Relaxed structures: C3H6MoN2O6

Hydrostatic pressure was applied to C3H6MoN2O6. The atoms and the lattice relaxed at each pressure.

C3H6MoN2O6 (P21/m), relaxed in r2SCAN+rVV10:
{"group": "P2_1/m", "cell": {"a": 7.343, "b": 6.635, "c": 8.361, "beta": 113.88}, "sites": [["C", "2e", 0.1643, 0.25, 0.7178], ["C", "2e", 0.3708, 0.25, 0.794], ["C", "2e", 0.4219, 0.25, 0.9735], ["H", "2e", 0.0415, 0.75, 0.1628], ["H", "2e", 0.0586, 0.25, 0.5832], ["H", "2e", 0.4338, 0.75, 0.919], ["H", "2e", 0.4712, 0.25, 0.7294], ["H", "4f", 0.3903, 0.6317, 0.5738], ["Mo", "2e", 0.1997, 0.25, 0.2388], ["N", "2e", 0.1013, 0.25, 0.8467], ["N", "2e", 0.256, 0.25, 0.0044], ["O", "2e", 0.0467, 0.75, 0.8864], ["O", "2e", 0.4561, 0.75, 0.6422], ["O", "4f", 0.2317, 0.0401, 0.4097], ["O", "4f", 0.2672, 0.5341, 0.2615]]}

C3H6MoN2O6 (P21/m), relaxed in rVV10:
{"group": "P2_1/m", "cell": {"a": 7.269, "b": 6.713, "c": 8.459, "beta": 112.85}, "sites": [["C", "2e", 0.1748, 0.25, 0.7274], ["C", "2e", 0.3827, 0.25, 0.8039], ["C", "2e", 0.43, 0.25, 0.9807], ["H", "2e", 0.0394, 0.75, 0.1568], ["H", "2e", 0.0713, 0.25, 0.5945], ["H", "2e", 0.426, 0.75, 0.9131], ["H", "2e", 0.4864, 0.25, 0.7406], ["H", "4f", 0.3851, 0.6319, 0.5729], ["Mo", "2e", 0.1975, 0.25, 0.2431], ["N", "2e", 0.1063, 0.25, 0.854], ["N", "2e", 0.26, 0.25, 0.0108], ["O", "2e", 0.052, 0.75, 0.8811], ["O", "2e", 0.4518, 0.75, 0.6405], ["O", "4f", 0.2253, 0.0389, 0.4128], ["O", "4f", 0.2649, 0.5349, 0.2639]]}

C3H6MoN2O6 (P21/m), at 1.5 GPa, relaxed in r2SCAN+rVV10:
{"group": "P2_1/m", "cell": {"a": 7.118, "b": 6.514, "c": 8.187, "beta": 112.74}, "sites": [["C", "2e", 0.1673, 0.25, 0.7159], ["C", "2e", 0.3783, 0.25, 0.7902], ["C", "2e", 0.4304, 0.25, 0.9723], ["H", "2e", 0.0437, 0.75, 0.1596], ["H", "2e", 0.059, 0.25, 0.5808], ["H", "2e", 0.4221, 0.75, 0.9208], ["H", "2e", 0.4807, 0.25, 0.7225], ["H", "4f", 0.3854, 0.6292, 0.5772], ["Mo", "2e", 0.1962, 0.25, 0.2421], ["N", "2e", 0.1027, 0.25, 0.8483], ["N", "2e", 0.2603, 0.25, 0.0064], ["O", "2e", 0.0548, 0.75, 0.8856], ["O", "2e", 0.4557, 0.75, 0.6437], ["O", "4f", 0.2227, 0.0364, 0.4146], ["O", "4f", 0.2661, 0.5384, 0.2659]]}

C3H6MoN2O6 (P21/m), at 1.5 GPa, relaxed in rVV10:
{"group": "P2_1/m", "cell": {"a": 7.088, "b": 6.587, "c": 8.25, "beta": 111.73}, "sites": [["C", "2e", 0.1716, 0.25, 0.72], ["C", "2e", 0.3831, 0.25, 0.7929], ["C", "2e", 0.4336, 0.25, 0.9735], ["H", "2e", 0.0436, 0.75, 0.1557], ["H", "2e", 0.0647, 0.25, 0.5865], ["H", "2e", 0.4191, 0.75, 0.9215], ["H", "2e", 0.487, 0.25, 0.7249], ["H", "4f", 0.3818, 0.6295, 0.5784], ["Mo", "2e", 0.1947, 0.25, 0.2448], ["N", "2e", 0.1042, 0.25, 0.852], ["N", "2e", 0.2615, 0.25, 0.0088], ["O", "2e", 0.0587, 0.75, 0.8804], ["O", "2e", 0.452, 0.75, 0.6449], ["O", "4f", 0.2191, 0.035, 0.4173], ["O", "4f", 0.2644, 0.5391, 0.266]]}

C3H6MoN2O6 (P21/m), at 3 GPa, relaxed in r2SCAN+rVV10:
{"group": "P2_1/m", "cell": {"a": 6.991, "b": 6.414, "c": 8.043, "beta": 111.57}, "sites": [["C", "2e", 0.1662, 0.25, 0.7131], ["C", "2e", 0.3791, 0.25, 0.7839], ["C", "2e", 0.433, 0.25, 0.9683], ["H", "2e", 0.0454, 0.75, 0.1557], ["H", "2e", 0.0559, 0.25, 0.5784], ["H", "2e", 0.4178, 0.75, 0.9263], ["H", "2e", 0.4814, 0.25, 0.7123], ["H", "4f", 0.3841, 0.6273, 0.5812], ["Mo", "2e", 0.1933, 0.25, 0.2445], ["N", "2e", 0.1022, 0.25, 0.8495], ["N", "2e", 0.2615, 0.25, 0.0066], ["O", "2e", 0.0596, 0.75, 0.8828], ["O", "2e", 0.4572, 0.75, 0.6456], ["O", "4f", 0.2173, 0.0322, 0.4182], ["O", "4f", 0.265, 0.5417, 0.2675]]}

C3H6MoN2O6 (P21/m), at 3 GPa, relaxed in rVV10:
{"group": "P2_1/m", "cell": {"a": 6.91, "b": 6.489, "c": 8.107, "beta": 109.69}, "sites": [["C", "2e", 0.169, 0.25, 0.7218], ["C", "2e", 0.3828, 0.25, 0.7877], ["C", "2e", 0.436, 0.25, 0.9699], ["H", "2e", 0.0465, 0.75, 0.1438], ["H", "2e", 0.0592, 0.25, 0.5904], ["H", "2e", 0.4144, 0.75, 0.9289], ["H", "2e", 0.4863, 0.25, 0.7139], ["H", "4f", 0.3793, 0.6276, 0.5847], ["Mo", "2e", 0.1922, 0.25, 0.2521], ["N", "2e", 0.1027, 0.25, 0.8591], ["N", "2e", 0.2626, 0.25, 0.0125], ["O", "2e", 0.0635, 0.75, 0.8706], ["O", "2e", 0.4528, 0.75, 0.648], ["O", "4f", 0.2127, 0.0311, 0.4251], ["O", "4f", 0.2641, 0.542, 0.2719]]}

C3H6MoN2O6 (P21/m), at 4.5 GPa, relaxed in r2SCAN+rVV10:
{"group": "P2_1/m", "cell": {"a": 6.461, "b": 6.31, "c": 7.97, "beta": 102.61}, "sites": [["C", "2e", 0.1555, 0.25, 0.756], ["C", "2e", 0.3743, 0.25, 0.7989], ["C", "2e", 0.429, 0.25, 0.9775], ["H", "2e", 0.043, 0.25, 0.6351], ["H", "2e", 0.0625, 0.75, 0.0822], ["H", "2e", 0.4183, 0.75, 0.9348], ["H", "2e", 0.4798, 0.25, 0.7122], ["H", "4f", 0.3812, 0.6255, 0.6006], ["Mo", "2e", 0.1825, 0.25, 0.2886], ["N", "2e", 0.0883, 0.25, 0.9022], ["N", "2e", 0.2519, 0.25, 0.0393], ["O", "2e", 0.0774, 0.75, 0.8108], ["O", "2e", 0.4624, 0.75, 0.6496], ["O", "4f", 0.2043, 0.0258, 0.4579], ["O", "4f", 0.2578, 0.5443, 0.2998]]}

C3H6MoN2O6 (P21/m), at 4.5 GPa, relaxed in rVV10:
{"group": "P2_1/m", "cell": {"a": 6.503, "b": 6.383, "c": 8.059, "beta": 103.28}, "sites": [["C", "2e", 0.1608, 0.25, 0.7538], ["C", "2e", 0.38, 0.25, 0.7998], ["C", "2e", 0.4341, 0.25, 0.9779], ["H", "2e", 0.0492, 0.25, 0.632], ["H", "2e", 0.0599, 0.75, 0.089], ["H", "2e", 0.413, 0.75, 0.9335], ["H", "2e", 0.4863, 0.25, 0.7152], ["H", "4f", 0.3769, 0.6257, 0.5983], ["Mo", "2e", 0.1836, 0.25, 0.2845], ["N", "2e", 0.0919, 0.25, 0.898], ["N", "2e", 0.2558, 0.25, 0.0372], ["O", "2e", 0.0782, 0.75, 0.8193], ["O", "2e", 0.4572, 0.75, 0.6502], ["O", "4f", 0.201, 0.0257, 0.4544], ["O", "4f", 0.2584, 0.5451, 0.2964]]}
